Relaxed structures: Ta2VO6

In Ta2VO6, one Ta atom in 8 was replaced by Li or Re. All runs used one cell of 36 atoms, in which the atoms and the lattice relaxed.

Li substituting for Ta in Ta2VO6 (P42/mnm), 1 in 8, spin-polarized, not the ground state, relaxed in r2SCAN:
36
Lattice="4.709 4.709 0 4.69 -4.69 0 -4.6995 -0.0095 -9.1468" pbc="T T T"
V 4.699 0.01 -8.996
O 3.705 1.004 -7.789
O 1.004 3.705 -7.789
O 0.918 -0.918 -7.602
O -0.918 0.918 -7.602
Ta 2.355 2.355 -7.573
Ta 2.345 -2.345 -7.446
O 1.431 -3.259 -6.112
O -1.407 -1.407 -6.113
O 3.259 -1.431 -6.112
Ta 0 0 -6.139
Li 4.7 0.01 -6.138
O 1.407 1.407 -6.113
V 2.345 -2.345 -4.604
O 0.904 -0.904 -4.571
O -0.904 0.904 -4.571
O 5.681 -0.972 -4.461
O 3.718 0.992 -4.461
V 2.355 2.355 -4.524
Ta 4.699 0.01 -3.23
O 3.276 -1.414 -3.009
Ta 0 0 -2.999
O 1.4 1.4 -2.994
O 6.123 1.433 -3.009
O 3.309 3.309 -2.994
O 3.761 -3.761 -1.55
O 0.929 -0.929 -1.55
O 5.632 -0.923 -1.566
O 3.767 0.942 -1.566
Ta 2.345 -2.345 -1.541
Ta 2.355 2.355 -1.436
O 3.272 -1.418 -0.053
V 4.699 0.01 -0.074
O 6.127 1.437 -0.053
O 1.446 1.446 -0.003
O 3.263 3.263 -0.003

Li substituting for Ta in Ta2VO6 (P42/mnm), 1 in 8, spin-polarized, not the ground state, relaxed in PBEsol:
36
Lattice="4.7075 4.7075 0 4.6861 -4.6861 0 -4.6968 -0.0107 -9.0269" pbc="T T T"
V 4.697 0.011 -8.864
O 3.725 0.983 -7.707
O 0.983 3.725 -7.707
O 0.929 -0.929 -7.538
O -0.929 0.929 -7.538
Ta 2.354 2.354 -7.496
Ta 2.343 -2.343 -7.338
Ta 0 0 -6.069
Li 4.697 0.011 -6.054
O 1.422 -3.264 -6.004
O -1.407 -1.407 -6.027
O 3.264 -1.422 -6.004
O 1.407 1.407 -6.027
V 2.343 -2.343 -4.528
O 0.912 -0.912 -4.511
O -0.912 0.912 -4.511
V 2.354 2.354 -4.496
O 5.698 -0.991 -4.392
O 3.695 1.012 -4.392
Ta 4.697 0.011 -3.178
O 3.28 -1.406 -2.977
Ta 0 0 -2.965
O 1.405 1.405 -2.98
O 6.114 1.428 -2.977
O 3.303 3.303 -2.98
O 3.762 -3.762 -1.502
Ta 2.343 -2.343 -1.535
O 0.924 -0.924 -1.502
O 5.627 -0.919 -1.524
O 3.767 0.94 -1.524
Ta 2.354 2.354 -1.443
V 4.697 0.011 -0.052
O 3.276 -1.41 -0.033
O 1.421 1.421 -0.011
O 6.117 1.431 -0.033
O 3.286 3.286 -0.011

Re substituting for Ta in Ta2VO6 (P42/mnm), 1 in 8, spin-polarized, not the ground state, relaxed in r2SCAN (doubtful: the run may have ended in a false, metastable or unconverged electronic or spin state):
36
Lattice="4.7576 4.7576 0 4.7664 -4.7664 0 -4.762 0.0044 -9.0334" pbc="T T T"
O 1.478 -3.289 -9.025
O 3.289 -1.478 -9.025
V 4.762 -0.004 -8.868
Ta 2.383 -2.383 -7.456
O 0.962 -0.962 -7.472
O -0.962 0.962 -7.472
O 3.762 0.995 -7.513
Ta 2.379 2.379 -7.514
O 0.995 3.762 -7.513
O 1.409 -3.357 -6.09
O -1.413 -1.413 -6.072
O 3.357 -1.409 -6.09
Ta 0 0 -6.056
Re 4.762 -0.004 -6.057
O 1.413 1.413 -6.072
V 2.383 -2.383 -4.529
O 5.733 -0.975 -4.502
O 0.902 -0.902 -4.5
O -0.902 0.902 -4.5
O 3.791 0.966 -4.502
V 2.379 2.379 -4.528
Ta 4.762 -0.004 -3.11
O 3.349 -1.418 -2.951
Ta 0 0 -2.963
O 1.412 1.412 -2.958
O 6.175 1.409 -2.951
O 3.346 3.346 -2.958
O 5.73 -0.972 -1.596
O 3.794 0.963 -1.596
O 3.814 -3.814 -1.516
Ta 2.383 -2.383 -1.545
O 0.952 -0.952 -1.516
Ta 2.379 2.379 -1.509
O 3.293 -1.474 -0.018
V 4.762 -0.004 -0.038
O 6.231 1.465 -0.018

Re substituting for Ta in Ta2VO6 (P42/mnm), 1 in 8, spin-polarized, not the ground state, relaxed in PBEsol (doubtful):
36
Lattice="4.7542 4.7542 0 4.7621 -4.7621 0 -4.7582 0.004 -8.8714" pbc="T T T"
O 1.452 -3.311 -8.867
O 3.311 -1.452 -8.867
V 4.758 -0.004 -8.678
O 0.96 -0.96 -7.392
O -0.96 0.96 -7.392
O 3.762 0.992 -7.359
Ta 2.377 2.377 -7.353
O 0.992 3.762 -7.359
Ta 2.381 -2.381 -7.306
Ta 0 0 -5.969
O 1.408 -3.355 -5.946
O -1.406 -1.406 -5.924
O 3.355 -1.408 -5.946
Re 4.758 -0.004 -5.912
O 1.406 1.406 -5.924
V 2.381 -2.381 -4.471
V 2.377 2.377 -4.455
O 5.763 -1.009 -4.434
O 0.923 -0.923 -4.422
O -0.923 0.923 -4.422
O 3.753 1.001 -4.434
Ta 4.758 -0.004 -3.088
O 3.338 -1.424 -2.955
O 6.179 1.417 -2.955
Ta 0 0 -2.9
O 1.412 1.412 -2.936
O 3.342 3.342 -2.936
O 3.812 -3.812 -1.455
Ta 2.381 -2.381 -1.522
O 0.951 -0.951 -1.455
O 5.714 -0.96 -1.545
O 3.802 0.952 -1.545
Ta 2.377 2.377 -1.481
O 3.308 -1.454 -0.021
V 4.758 -0.004 -0.041
O 6.209 1.446 -0.021
